Computed properties of V5CN4 (P-6m2)

This crystal was derived from Nb5CN4 (P-6m2; itself made from NbN by substitution) by replacing Nb by V.

How was it computed?
PBEsol: plane-wave DFT (VASP), gave the structure
PET-OMAD-S: machine-learned potential, relaxed for itself

Computing times, on virtual CPUs of a shared server
Method | k-points | One run
PBEsol (VASP) | 12×12×2 | 5.2 min on 1 CPU
PET-OMAD-S | n/a | under 1 s on 1 CPU
One run is the wall time to compute the 10-atom cell from scratch, at fixed geometry with those k-points, plus any analysis of its bands, orbitals and charges, which differs between methods.

The formation energy's elemental references include diamond-cubic C. The density of states is a broadened average over interpolated bands, and can be 20% or more from the value at the Fermi level itself.

Where are the atoms?
{"space_group": "P-6m2 (No. 187)", "abc_angstrom": [2.73, 2.73, 13.139], "angles": [90, 90, 120], "sites": [["C", "1e", 0.6667, 0.3333, 0], ["N", "2i", 0.6667, 0.3333, 0.2028], ["N", "2i", 0.6667, 0.3333, 0.4007], ["V", "2g", 0, 0, 0.1003], ["V", "2g", 0, 0, 0.3005], ["V", "1b", 0, 0, 0.5]]}

What is known of its stability?
At 0 K, PET-OMAD-S finds no imaginary vibration at the zone centre.

What does the calculation predict?
Property | Method and value
Formation energy (eV/atom) | PBEsol gives −1.162, PET-OMAD-S gives −1.200
Volume per atom (Å³) | PBEsol gives 8.48, PET-OMAD-S gives 8.43
Bulk modulus (GPa) | PET-OMAD-S gives 305
Density of states at E_F (states/eV per atom) | PBEsol gives 0.41

It has no band gap in PBEsol, and the states at the Fermi level are mainly V d.